Relaxed structures: CsAg2In2As3

The amount of Sn in strained CsAg2In2As3 was varied, by putting it in place of one In atom in cells of 32 and 16 atoms. In each cell the atoms and the lattice normal to the strained plane relaxed.

CsAg2In2As3 (P-4m2), under -0.75% of biaxial strain in the (001) plane, relaxed in PBEsol (GPAW):
{"group": "P-4m2", "cell": {"a": 4.381, "c": 10.773}, "sites": [["Ag", "2g", 0, 0.5, 0.1815], ["As", "1a", 0, 0, 0], ["As", "2f", 0.5, 0.5, 0.308], ["Cs", "1d", 0, 0, 0.5], ["In", "2g", 0, 0.5, 0.8428]]}

Sn substituting for In in CsAg2In2As3 (P-4m2), under -0.75% of biaxial strain in the (001) plane, 12.5% Sn, relaxed in PBEsol (GPAW):
32
Lattice="0 -8.7618 0 8.7618 0 0 -4.3809 -4.3809 10.8932" pbc="T T T"
As 0 -4.374 0.005
As 4.381 -3.946 0.007
As 4.381 -0.435 0.007
As 0 -0.007 0.005
Ag 4.381 -6.571 1.367
In 2.168 -8.812 1.687
In 6.593 -8.812 1.687
In 2.168 -4.33 1.687
In 6.593 -4.33 1.687
Ag 0 -2.19 2.009
Ag 4.381 -2.19 2.119
Ag 0 -6.571 2.558
As 2.413 -6.571 3.187
As 6.349 -6.571 3.187
As 2.16 -2.19 3.409
As 6.602 -2.19 3.409
Cs 4.381 -8.815 5.446
Cs 4.381 -4.327 5.446
Cs 0 -8.828 5.478
Cs 0 -4.315 5.478
As -2.302 -6.571 7.424
As 2.302 -6.571 7.424
As -2.195 -10.952 7.7
As 2.195 -10.952 7.7
In 0 -6.571 8.789
Ag -2.047 -8.692 8.912
Ag 2.047 -8.692 8.912
Ag -2.047 -4.45 8.912
Ag 2.047 -4.45 8.912
In 4.381 -6.571 9.23
In 4.381 -10.952 9.272
Sn 0 -10.952 9.448

Sn substituting for In in CsAg2In2As3 (P-4m2), under -0.75% of biaxial strain in the (001) plane, 25% Sn, relaxed in PBEsol (GPAW):
16
Lattice="4.3809 -4.3809 0 4.3809 4.3809 0 -4.3809 0 10.8368" pbc="T T T"
As 4.381 0.473 0.055
As 4.381 3.908 0.055
Ag 4.381 -2.19 1.553
In 2.19 0 1.677
In 6.571 0 1.677
Ag 4.381 2.19 2.313
As 2.364 -2.19 3.275
As 2.017 2.19 3.275
Cs 0 -0.008 5.392
Cs 4.381 0.008 5.392
As 2.032 -2.19 7.533
As 2.349 2.19 7.533
In 0 2.19 8.762
Ag -2.19 0 8.938
Ag 2.19 0 8.938
Sn 0 -2.19 9.488
